Relaxed structures: SrLaIn

Films of SrLaIn were cut with (10-10) or (11-20) faces. Each has the bulk's composition, and bare surfaces. The in-plane lattice was held at the bulk's, and all atoms relaxed.

SrLaIn (P63/mmc), relaxed in r2SCAN+SOC:
{"group": "P6_3/mmc", "cell": {"a": 5.698, "c": 7.395}, "sites": [["In", "2d", "1/3", "2/3", 0.75], ["La", "2c", "1/3", "2/3", 0.25], ["Sr", "2a", 0, 0, 0]]}

The (10-10) surface of SrLaIn (P63/mmc), 9.7 Å film, relaxed in r2SCAN:
12
Lattice="5.6998 0 0 0 7.3975 0 0 0 21.1151" pbc="T T F"
La 0 1.849 6.453
In 0 5.548 6.703
Sr 2.85 3.766 8.018
Sr 2.85 7.331 8.018
In 0 1.849 9.672
La 0 5.548 9.833
La 2.85 1.849 11.282
In 2.85 5.548 11.443
Sr 0 0.067 13.097
Sr 0 3.632 13.097
In 2.85 1.849 14.412
La 2.85 5.548 14.662

The (10-10) surface of SrLaIn (P63/mmc), 9.7 Å film, relaxed in PBEsol:
12
Lattice="5.6223 0 0 0 7.2208 0 0 0 21.1151" pbc="T T F"
La 0 1.805 6.487
In 0 5.416 6.728
Sr 2.811 3.667 8.063
Sr 2.811 7.165 8.063
In 0 1.805 9.677
La 0 5.416 9.839
La 2.811 1.805 11.276
In 2.811 5.416 11.438
Sr 0 0.056 13.052
Sr 0 3.554 13.052
In 2.811 1.805 14.387
La 2.811 5.416 14.628

The (10-10) surface of SrLaIn (P63/mmc), 9.7 Å film, relaxed in r2SCAN+SOC:
12
Lattice="5.6983 0 0 0 7.3955 0 0 0 21.1151" pbc="T T F"
La 0 1.849 6.45
In 0 5.547 6.703
Sr 2.849 3.764 8.012
Sr 2.849 7.329 8.012
In 0 1.849 9.669
La 0 5.547 9.832
La 2.849 1.849 11.283
In 2.849 5.547 11.446
Sr 0 0.066 13.103
Sr 0 3.632 13.103
In 2.849 1.849 14.412
La 2.849 5.547 14.665

The (11-20) surface of SrLaIn (P63/mmc), 11.2 Å film, relaxed in r2SCAN:
24
Lattice="7.3975 0 0 0 9.8723 0 0 0 21.4334" pbc="T T F"
La 5.548 1.45 6.374
Sr 0 4.936 6.438
Sr 3.699 4.936 6.438
La 1.849 8.422 6.374
In 1.849 1.733 6.55
In 5.548 8.14 6.55
In 5.548 3.247 9.214
In 1.849 6.625 9.214
Sr 0 0 9.325
Sr 3.699 0 9.325
La 1.849 3.324 9.352
La 5.548 6.548 9.352
La 5.548 1.612 12.082
Sr 0 4.936 12.108
Sr 3.699 4.936 12.108
La 1.849 8.26 12.082
In 1.849 1.689 12.22
In 5.548 8.183 12.22
In 5.548 3.203 14.883
In 1.849 6.669 14.883
Sr 0 0 14.995
Sr 3.699 0 14.995
La 1.849 3.486 15.06
La 5.548 6.386 15.06

The (11-20) surface of SrLaIn (P63/mmc), 11.2 Å film, relaxed in PBEsol:
24
Lattice="7.2208 0 0 0 9.7381 0 0 0 21.4334" pbc="T T F"
La 5.416 1.449 6.443
La 1.805 8.289 6.443
Sr 0 4.869 6.484
Sr 3.61 4.869 6.484
In 1.805 1.708 6.598
In 5.416 8.03 6.598
In 5.416 3.204 9.236
In 1.805 6.534 9.236
Sr 0 0 9.349
Sr 3.61 0 9.349
La 1.805 3.279 9.364
La 5.416 6.459 9.364
La 5.416 1.59 12.069
Sr 0 4.869 12.084
Sr 3.61 4.869 12.084
La 1.805 8.148 12.069
In 1.805 1.665 12.197
In 5.416 8.073 12.197
In 5.416 3.161 14.835
In 1.805 6.578 14.835
Sr 0 0 14.95
Sr 3.61 0 14.95
La 1.805 3.42 14.99
La 5.416 6.318 14.99

The (11-20) surface of SrLaIn (P63/mmc), 11.2 Å film, relaxed in r2SCAN+SOC:
24
Lattice="7.3955 0 0 0 9.8697 0 0 0 21.4334" pbc="T T F"
La 5.547 1.441 6.364
La 1.849 8.428 6.364
Sr 0 4.935 6.451
Sr 3.698 4.935 6.451
In 1.849 1.74 6.552
In 5.547 8.13 6.552
In 5.547 3.244 9.209
In 1.849 6.626 9.209
Sr 0 0 9.32
Sr 3.698 0 9.32
La 1.849 3.326 9.354
La 5.547 6.543 9.354
La 5.547 1.608 12.079
Sr 0 4.935 12.113
Sr 3.698 4.935 12.113
La 1.849 8.261 12.079
In 1.849 1.691 12.225
In 5.547 8.179 12.225
In 5.547 3.195 14.882
In 1.849 6.674 14.882
Sr 0 0 14.983
Sr 3.698 0 14.983
La 1.849 3.493 15.07
La 5.547 6.376 15.07
